Relaxed structures: PtNi

Biaxial strain was applied to PtNi in the (11-20) plane. Positive strain is tensile. Indices refer to the conventional cell of the ordered crystal (R-3m). On the cubic axes of the simpler crystal in which Ni and Pt aren't told apart, (11-20) is of the type {110}. The atoms and the rest of the lattice relaxed, so that the only stress is the imposed one.

PtNi (R-3m), spin-polarized, relaxed in GAM (VASP):
{"group": "R-3m", "cell": {"a": 2.718, "c": 12.895}, "sites": [["Ni", "3a", 0, 0, 0], ["Pt", "3b", 0, 0, 0.5]]}

PtNi (R-3m), -1% biaxial strain in the (11-20) plane, spin-polarized, relaxed in r2SCAN (our DFT code):
{"group": "C2/m", "cell": {"a": 4.629, "b": 2.722, "c": 4.471, "beta": 110.19}, "sites": [["Ni", "2a", 0, 0, 0], ["Pt", "2d", 0, 0.5, 0.5]]}

PtNi (R-3m), -1% biaxial strain in the (11-20) plane, spin-polarized, relaxed in PBEsol (our DFT code):
{"group": "C2/m", "cell": {"a": 4.591, "b": 2.702, "c": 4.422, "beta": 110.25}, "sites": [["Ni", "2a", 0, 0, 0], ["Pt", "2d", 0, 0.5, 0.5]]}

PtNi (R-3m), -1% biaxial strain in the (11-20) plane, spin-polarized, relaxed in r2SCAN+rVV10 (our DFT code):
{"group": "C2/m", "cell": {"a": 4.611, "b": 2.711, "c": 4.453, "beta": 110.19}, "sites": [["Ni", "2a", 0, 0, 0], ["Pt", "2d", 0, 0.5, 0.5]]}

PtNi (R-3m), -1% biaxial strain in the (11-20) plane, spin-polarized, relaxed in LDA (SIESTA):
{"group": "C2/m", "cell": {"a": 4.561, "b": 2.684, "c": 4.376, "beta": 110.33}, "sites": [["Ni", "2a", 0, 0, 0], ["Pt", "2d", 0, 0.5, 0.5]]}

PtNi (R-3m), -0.5% biaxial strain in the (11-20) plane, spin-polarized, relaxed in r2SCAN (our DFT code):
{"group": "C2/m", "cell": {"a": 4.653, "b": 2.71, "c": 4.493, "beta": 110.19}, "sites": [["Ni", "2a", 0, 0, 0], ["Pt", "2d", 0, 0.5, 0.5]]}

PtNi (R-3m), -0.5% biaxial strain in the (11-20) plane, spin-polarized, relaxed in PBEsol (our DFT code):
{"group": "C2/m", "cell": {"a": 4.614, "b": 2.689, "c": 4.445, "beta": 110.25}, "sites": [["Ni", "2a", 0, 0, 0], ["Pt", "2d", 0, 0.5, 0.5]]}

PtNi (R-3m), -0.5% biaxial strain in the (11-20) plane, spin-polarized, relaxed in r2SCAN+rVV10 (our DFT code):
{"group": "C2/m", "cell": {"a": 4.634, "b": 2.7, "c": 4.475, "beta": 110.19}, "sites": [["Ni", "2a", 0, 0, 0], ["Pt", "2d", 0, 0.5, 0.5]]}

PtNi (R-3m), -0.5% biaxial strain in the (11-20) plane, spin-polarized, relaxed in LDA (SIESTA):
{"group": "C2/m", "cell": {"a": 4.584, "b": 2.671, "c": 4.398, "beta": 110.33}, "sites": [["Ni", "2a", 0, 0, 0], ["Pt", "2d", 0, 0.5, 0.5]]}

PtNi (R-3m), +0.5% biaxial strain in the (11-20) plane, spin-polarized, relaxed in r2SCAN (our DFT code):
{"group": "C2/m", "cell": {"a": 4.699, "b": 2.69, "c": 4.539, "beta": 110.19}, "sites": [["Ni", "2a", 0, 0, 0], ["Pt", "2d", 0, 0.5, 0.5]]}

PtNi (R-3m), +0.5% biaxial strain in the (11-20) plane, spin-polarized, relaxed in PBEsol (our DFT code):
{"group": "C2/m", "cell": {"a": 4.66, "b": 2.667, "c": 4.489, "beta": 110.25}, "sites": [["Ni", "2a", 0, 0, 0], ["Pt", "2d", 0, 0.5, 0.5]]}

PtNi (R-3m), +0.5% biaxial strain in the (11-20) plane, spin-polarized, relaxed in r2SCAN+rVV10 (our DFT code):
{"group": "C2/m", "cell": {"a": 4.681, "b": 2.68, "c": 4.52, "beta": 110.19}, "sites": [["Ni", "2a", 0, 0, 0], ["Pt", "2d", 0, 0.5, 0.5]]}

PtNi (R-3m), +0.5% biaxial strain in the (11-20) plane, spin-polarized, relaxed in LDA (SIESTA):
{"group": "C2/m", "cell": {"a": 4.63, "b": 2.649, "c": 4.442, "beta": 110.33}, "sites": [["Ni", "2a", 0, 0, 0], ["Pt", "2d", 0, 0.5, 0.5]]}

PtNi (R-3m), +1% biaxial strain in the (11-20) plane, spin-polarized, relaxed in r2SCAN (our DFT code):
{"group": "C2/m", "cell": {"a": 4.723, "b": 2.681, "c": 4.561, "beta": 110.19}, "sites": [["Ni", "2a", 0, 0, 0], ["Pt", "2d", 0, 0.5, 0.5]]}

PtNi (R-3m), +1% biaxial strain in the (11-20) plane, spin-polarized, relaxed in PBEsol (our DFT code):
{"group": "C2/m", "cell": {"a": 4.684, "b": 2.657, "c": 4.512, "beta": 110.25}, "sites": [["Ni", "2a", 0, 0, 0], ["Pt", "2d", 0, 0.5, 0.5]]}

PtNi (R-3m), +1% biaxial strain in the (11-20) plane, spin-polarized, relaxed in GAM (VASP):
{"group": "C2/m", "cell": {"a": 4.755, "b": 2.704, "c": 4.621, "beta": 110.06}, "sites": [["Ni", "2a", 0, 0, 0], ["Pt", "2d", 0, 0.5, 0.5]]}

PtNi (R-3m), +1% biaxial strain in the (11-20) plane, spin-polarized, relaxed in r2SCAN+rVV10 (our DFT code):
{"group": "C2/m", "cell": {"a": 4.704, "b": 2.671, "c": 4.543, "beta": 110.19}, "sites": [["Ni", "2a", 0, 0, 0], ["Pt", "2d", 0, 0.5, 0.5]]}

PtNi (R-3m), +1% biaxial strain in the (11-20) plane, spin-polarized, relaxed in HSE06 (our DFT code):
{"group": "C2/m", "cell": {"a": 4.717, "b": 2.681, "c": 4.634, "beta": 109.83}, "sites": [["Ni", "2a", 0, 0, 0], ["Pt", "2d", 0, 0.5, 0.5]]}

PtNi (R-3m), +1% biaxial strain in the (11-20) plane, spin-polarized, relaxed in LDA (SIESTA):
{"group": "C2/m", "cell": {"a": 4.653, "b": 2.639, "c": 4.464, "beta": 110.33}, "sites": [["Ni", "2a", 0, 0, 0], ["Pt", "2d", 0, 0.5, 0.5]]}

PtNi (R-3m), +1% biaxial strain in the (11-20) plane, other dimensions held, spin-polarized, relaxed in r2SCAN (our DFT code):
{"group": "C2/m", "cell": {"a": 4.723, "b": 2.7, "c": 4.561, "beta": 110.19}, "sites": [["Ni", "2a", 0, 0, 0], ["Pt", "2d", 0, 0.5, 0.5]]}

PtNi (R-3m), +1% biaxial strain in the (11-20) plane, other dimensions held, spin-polarized, relaxed in PBEsol (our DFT code):
{"group": "C2/m", "cell": {"a": 4.684, "b": 2.677, "c": 4.512, "beta": 110.25}, "sites": [["Ni", "2a", 0, 0, 0], ["Pt", "2d", 0, 0.5, 0.5]]}

PtNi (R-3m), +1% biaxial strain in the (11-20) plane, other dimensions held, spin-polarized, relaxed in r2SCAN+rVV10 (our DFT code):
{"group": "C2/m", "cell": {"a": 4.704, "b": 2.689, "c": 4.543, "beta": 110.19}, "sites": [["Ni", "2a", 0, 0, 0], ["Pt", "2d", 0, 0.5, 0.5]]}

PtNi (R-3m), +1% biaxial strain in the (11-20) plane, other dimensions held, spin-polarized, relaxed in LDA (SIESTA):
{"group": "C2/m", "cell": {"a": 4.653, "b": 2.66, "c": 4.464, "beta": 110.33}, "sites": [["Ni", "2a", 0, 0, 0], ["Pt", "2d", 0, 0.5, 0.5]]}
